Relaxed structures: NbMoN2

Films of NbMoN2 with (11-20) faces were cut to different thicknesses. Each has the bulk's composition, and bare surfaces. Indices refer to the conventional cell of the ordered crystal (P63/mmc). The in-plane lattice was held at the bulk's, and all atoms relaxed.

The (11-20) surface of NbMoN2 (P63/mmc), 4.3 Å film, relaxed in PBE (VASP):
24
Lattice="11.5803 0 0 0 5.0045 0 0 0 15.8893" pbc="T T F"
N 7.21 0.887 6.556
N 10.16 0.887 6.556
Nb 0 2.502 6.609
Nb 5.79 2.502 6.609
N 1.42 4.118 6.556
N 4.37 4.118 6.556
Mo 8.685 2.249 6.771
Mo 2.895 2.755 6.771
Nb 0 0 7.945
Nb 5.79 0 7.945
Mo 2.895 0.095 7.945
N 1.365 1.632 7.945
N 4.425 1.632 7.945
N 7.156 3.373 7.945
N 10.215 3.373 7.945
Mo 8.685 4.909 7.945
Mo 8.685 2.249 9.119
Mo 2.895 2.755 9.119
N 7.21 0.887 9.333
N 10.16 0.887 9.333
Nb 0 2.502 9.28
Nb 5.79 2.502 9.28
N 1.42 4.118 9.333
N 4.37 4.118 9.333

The (11-20) surface of NbMoN2 (P63/mmc), 5.8 Å film, relaxed in PBE (VASP):
32
Lattice="11.5803 0 0 0 5.0045 0 0 0 17.334" pbc="T T F"
N 7.242 0.921 6.613
N 10.128 0.921 6.613
Nb 0 2.502 6.621
Nb 5.79 2.502 6.621
N 1.452 4.084 6.613
N 4.338 4.084 6.613
Mo 8.685 2.359 6.695
Mo 2.895 2.645 6.695
Nb 0 0 7.879
Mo 2.895 0.005 7.883
Nb 5.79 0 7.879
N 1.485 1.646 7.878
N 4.305 1.646 7.878
N 7.276 3.358 7.878
N 10.095 3.358 7.878
Mo 8.685 5 7.883
N 7.276 0.856 9.456
N 10.095 0.856 9.456
Nb 0 2.502 9.455
Mo 2.895 2.507 9.451
Nb 5.79 2.502 9.455
Mo 8.685 2.497 9.451
N 1.485 4.148 9.456
N 4.305 4.148 9.456
Mo 2.895 0.143 10.639
Mo 8.685 4.862 10.639
Nb 0 0 10.713
Nb 5.79 0 10.713
N 1.452 1.582 10.721
N 4.338 1.582 10.721
N 7.242 3.423 10.721
N 10.128 3.423 10.721

The (11-20) surface of NbMoN2 (P63/mmc), 7.2 Å film, relaxed in PBE (VASP):
40
Lattice="11.5803 0 0 0 5.0045 0 0 0 18.7787" pbc="T T F"
N 7.263 0.933 6.595
N 10.108 0.933 6.595
Mo 8.685 2.376 6.626
Nb 0 2.502 6.62
Nb 5.79 2.502 6.62
Mo 2.895 2.628 6.626
N 1.473 4.072 6.595
N 4.318 4.072 6.595
Nb 0 0 7.829
Nb 5.79 0 7.829
Mo 8.685 0.008 7.921
N 1.529 1.647 7.916
N 4.261 1.647 7.916
N 7.319 3.357 7.916
N 10.051 3.357 7.916
Mo 2.895 4.996 7.921
N 7.316 0.838 9.389
N 10.054 0.838 9.389
Nb 0 2.502 9.389
Mo 2.895 2.496 9.389
Nb 5.79 2.502 9.389
Mo 8.685 2.509 9.389
N 1.526 4.166 9.389
N 4.264 4.166 9.389
Nb 0 0 10.949
Nb 5.79 0 10.949
Mo 8.685 0.008 10.858
N 1.529 1.647 10.863
N 4.261 1.647 10.863
N 7.319 3.357 10.863
N 10.051 3.357 10.863
Mo 2.895 4.996 10.858
N 7.263 0.933 12.183
N 10.108 0.933 12.183
Mo 8.685 2.376 12.152
Nb 0 2.502 12.159
Nb 5.79 2.502 12.159
Mo 2.895 2.628 12.152
N 1.473 4.072 12.183
N 4.318 4.072 12.183
